Relaxed structures: Y4RuIr2

Films of Y4RuIr2 were cut with (0001) or (10-11) faces. Each has the bulk's composition, and bare surfaces. Indices refer to the conventional cell of the ordered crystal (R-3m). The in-plane lattice was held at the bulk's, and all atoms relaxed.

Y4RuIr2 (R-3m), relaxed in r2SCAN+D3(BJ):
{"group": "R-3m", "cell": {"a": 4.779, "c": 23.338}, "sites": [["Ir", "6c", 0, 0, 0.2504], ["Ru", "3a", 0, 0, 0], ["Y", "6c", 0, 0, 0.1252], ["Y", "6c", 0, 0, 0.3759]]}

The (0001) surface of Y4RuIr2 (R-3m), 15.5 Å film, relaxed in r2SCAN:
14
Lattice="4.8042 0 0 -2.4021 4.1605 0 0 0 26.5306" pbc="T T F"
Y 2.402 1.387 6.484
Ir 0 0 7.477
Y 0 2.774 8.385
Ru 2.402 1.387 9.302
Y 0 0 10.347
Ir 0 2.774 11.311
Y 2.402 1.387 12.297
Y 0 2.774 14.234
Ir 2.402 1.387 15.22
Y 0 0 16.184
Ru 0 2.774 17.228
Y 2.402 1.387 18.146
Ir 0 0 19.054
Y 0 2.774 20.046

The (0001) surface of Y4RuIr2 (R-3m), 15.5 Å film, relaxed in PBEsol:
14
Lattice="4.7621 0 0 -2.3811 4.1241 0 0 0 26.5306" pbc="T T F"
Y 2.381 1.375 6.559
Ir 0 0 7.547
Y 0 2.749 8.434
Ru 2.381 1.375 9.342
Y 0 0 10.385
Ir 0 2.749 11.325
Y 2.381 1.375 12.308
Y 0 2.749 14.222
Ir 2.381 1.375 15.205
Y 0 0 16.146
Ru 0 2.749 17.188
Y 2.381 1.375 18.097
Ir 0 0 18.984
Y 0 2.749 19.971

The (0001) surface of Y4RuIr2 (R-3m), 15.5 Å film, relaxed in r2SCAN+D3(BJ):
14
Lattice="4.7797 0 0 -2.3898 4.1393 0 0 0 26.5306" pbc="T T F"
Y 2.39 1.38 6.488
Ir 0 0 7.489
Y 0 2.76 8.398
Ru 2.39 1.38 9.32
Y 0 0 10.363
Ir 0 2.76 11.318
Y 2.39 1.38 12.305
Y 0 2.76 14.226
Ir 2.39 1.38 15.212
Y 0 0 16.167
Ru 0 2.76 17.21
Y 2.39 1.38 18.133
Ir 0 0 19.041
Y 0 2.76 20.042

The (10-11) surface of Y4RuIr2 (R-3m), 8.1 Å film, relaxed in r2SCAN:
14
Lattice="4.8042 0 0 -2.4021 7.9405 0 0 0 20.1135" pbc="T T F"
Y 2.402 6.924 6.497
Ir 0 1.503 7.376
Y 0 4.386 7.376
Ru 0 7.171 7.916
Y 2.402 2.146 8.526
Ir 2.402 5.111 8.806
Y 0 0.031 9.71
Y 0 5.719 10.403
Ir 2.402 0.639 11.307
Y 2.402 3.604 11.588
Ru 2.402 6.52 12.197
Y 0 1.364 12.737
Ir 0 4.247 12.738
Y 0 6.767 13.616

The (10-11) surface of Y4RuIr2 (R-3m), 8.1 Å film, relaxed in PBEsol:
14
Lattice="4.7621 0 0 -2.3811 7.8519 0 0 0 20.1135" pbc="T T F"
Y 2.381 6.835 6.521
Ir 0 1.479 7.407
Y 0 4.331 7.385
Ru 0 7.097 7.937
Y 2.381 2.126 8.545
Ir 2.381 5.063 8.809
Y 0 0.032 9.718
Y 0 5.654 10.395
Ir 2.381 0.622 11.305
Y 2.381 3.56 11.568
Ru 2.381 6.441 12.177
Y 0 1.355 12.728
Ir 0 4.207 12.707
Y 0 6.703 13.592

The (10-11) surface of Y4RuIr2 (R-3m), 8.1 Å film, relaxed in r2SCAN+D3(BJ):
14
Lattice="4.7797 0 0 -2.3898 7.9002 0 0 0 20.1135" pbc="T T F"
Y 2.39 6.889 6.49
Ir 0 1.497 7.374
Y 0 4.365 7.371
Ru 0 7.145 7.919
Y 2.39 2.144 8.534
Ir 2.39 5.087 8.809
Y 0 0.034 9.711
Y 0 5.686 10.403
Ir 2.39 0.634 11.304
Y 2.39 3.577 11.58
Ru 2.39 6.476 12.194
Y 0 1.356 12.742
Ir 0 4.224 12.74
Y 0 6.732 13.623
